Computed properties of Na4Au2PBi (Amm2)

This crystal was built from Na4Ag2PSb (Amm2) by replacing Ag by Au, then replacing Sb by Bi.

Structure relaxed by HSE06 in our DFT code. Relaxed separately: r2SCAN (our DFT code) and PBEsol+D3(BJ)-ATM+SOC (our DFT code).

Computing times, on virtual CPUs of a shared AMD EPYC server
Method | k-points | One run
HSE06 (our DFT code) | 5×5×5 | 2.5 min on 4 CPUs
r2SCAN (our DFT code) | 5×5×5 | 76 s on 1 CPU
PBEsol+D3(BJ)-ATM+SOC (our DFT code) | 5×5×5 | 86 s on 1 CPU
TPSS (VASP) | 5×5×5 | not given
HISS (our DFT code) | 3×3×3 | 90 s on 1 CPU
G0W0@r2SCAN (VASP) | 3×4×4 | not given
evGW0@r2SCAN (VASP) | 2×2×2 | not given
One run is the wall time to compute the 8-atom cell from scratch, at fixed geometry with those k-points, plus any analysis of its bands, orbitals and charges, which differs between methods. Semilocal runs correct the energies, forces and stresses of HISS (our DFT code) for a coarse k-mesh, and a single run's time leaves them out.

The formation energy's elemental references include orthorhombic P.

data_Na4Au2PBi
_symmetry_space_group_name_H-M 'Amm2'
_symmetry_Int_Tables_number 38
_cell_length_a 5.859
_cell_length_b 9.114
_cell_length_c 7.36
_cell_angle_alpha 90
_cell_angle_beta 90
_cell_angle_gamma 90
loop_
_atom_site_label
_atom_site_fract_x
_atom_site_fract_y
_atom_site_fract_z
Na1 0 0.3251 0.4921
Na2 0.5 0.1856 0.293
P1 0.5 0 0.9399
Au1 0.251 0 0.6829
Bi1 0 0 0.3644

Property | Method and value
Band gap (eV) | HSE06 gives 0.71, r2SCAN gives 0.54, PBEsol+D3(BJ)-ATM+SOC gives 0.00
Formation energy (eV/atom) | HSE06 gives −0.448, r2SCAN gives −0.492, PBEsol+D3(BJ)-ATM+SOC gives −0.372
Volume per atom (Å³) | HSE06 gives 24.56, r2SCAN gives 24.20, PBEsol+D3(BJ)-ATM+SOC gives 22.10
Harmonic-mean hole mass (m_e) | r2SCAN gives 0.40

In HSE06 the gap is direct. The self-consistent evGW0@r2SCAN in the program VASP gives a band gap of 0.65 eV. SCAN+rVV10 in the program VASP has no result, as its relaxation didn't settle in 14 steps.

At 0 K, HSE06 finds no imaginary vibration at the zone centre.